Computed properties of Pt3Tl (Pm-3m)

This crystal was modelled from Pt3Al (I4/mcm) by replacing Al by Tl.

How was it computed?
We optimised the atoms and lattice with plane-wave r2SCAN in our DFT code, keeping the symmetry. We then ran RPA@r2SCAN (VASP) on the result. For comparison we relaxed it with the hybrid HSE06 (our DFT code) and PBEsol (VASP).

Computing times, on virtual CPUs of a shared AMD EPYC server
Method | k-points | One run
r2SCAN (our DFT code) | 9×9×9 | 42 s on 1 CPU
r2SCAN (VASP) | 9×9×9 | not given
PBEsol (VASP) | 9×9×9 | not given
r2SCAN+SOC (our DFT code) | 9×9×9 | 42 s on 2 CPUs
HSE06 (our DFT code) | 7×7×7 | 48 s on 8 CPUs
HISS (our DFT code) | 7×7×7 | 32 s on 8 CPUs
RPA@r2SCAN (VASP) | n/a | not given
One run is the wall time to compute the 8-atom cell from scratch, at fixed geometry with those k-points, plus any analysis of its bands, orbitals and charges, which differs between methods. The RPA's time for a cell covers about twenty starts of its program, on the primitive cell and several k-meshes, which count as one run.

The RPA's numerical error is about 5 meV per atom in a crystal with a clear gap and 15 in one without, or at times three times that, so it doesn't resolve smaller differences. HSE06 tends to make a metal's bands too wide and its moments too large, so a GGA is often nearer to measurement. The density of states is a broadened average over interpolated bands, and can be 20% or more from the value at the Fermi level itself.

Where are the atoms?
Cubic, Pm-3m (No. 221), with a = 4.063 Å
Tl 1b (1/2, 1/2, 1/2)
Pt 3d (0, 0, 1/2)

What is known of its stability?
At 0 K, r2SCAN finds no imaginary vibration at the zone centre.

What does the calculation predict?
Property | r2SCAN | HSE06 | PBEsol | RPA@r2SCAN
Formation energy (eV/atom) | −0.051 | −0.161 | −0.026 | −0.104
Volume per atom (Å³) | 16.77 | 16.60 | 16.45 | n/a
Bulk modulus (GPa) | n/a | 205 | 216 | n/a
Density of states within 0.4 eV of E_F (states/eV per atom) | 0.71 | 0.59 | 0.73 | n/a
Shear modulus (GPa) | n/a | n/a | 59 | n/a
Debye temperature from elasticity (K) | n/a | n/a | 227 | n/a

It has no band gap in r2SCAN, and the states at the Fermi level are mainly Pt d. It has none in HSE06 or HISS either.